Relaxed structures: Cd8S4Te3Se

In Cd8S4Te3Se, every Cd atom was replaced by Mg, Zn or Hg. Each began in the structure of Cd8S4Te3Se, and the atoms and the lattice relaxed within its symmetry.

Hg8S4Te3Se (P3m1), held on the lattice of Cd8S4Te3Se, relaxed in PBE (VASP):
{"group": "P3m1", "cell": {"a": 8.798, "c": 7.202}, "sites": [["Hg", "1a", 0, 0, 0.9944], ["Hg", "1c", "2/3", "1/3", 0.5186], ["Hg", "3d", 0.1602, 0.3203, 0.5234], ["Hg", "3d", 0.5003, 0.0006, 0.9766], ["S", "1c", "2/3", "1/3", 0.8747], ["S", "3d", 0.1646, 0.3292, 0.8794], ["Se", "1a", 0, 0, 0.3723], ["Te", "3d", 0.0036, 0.5018, 0.3695]]}
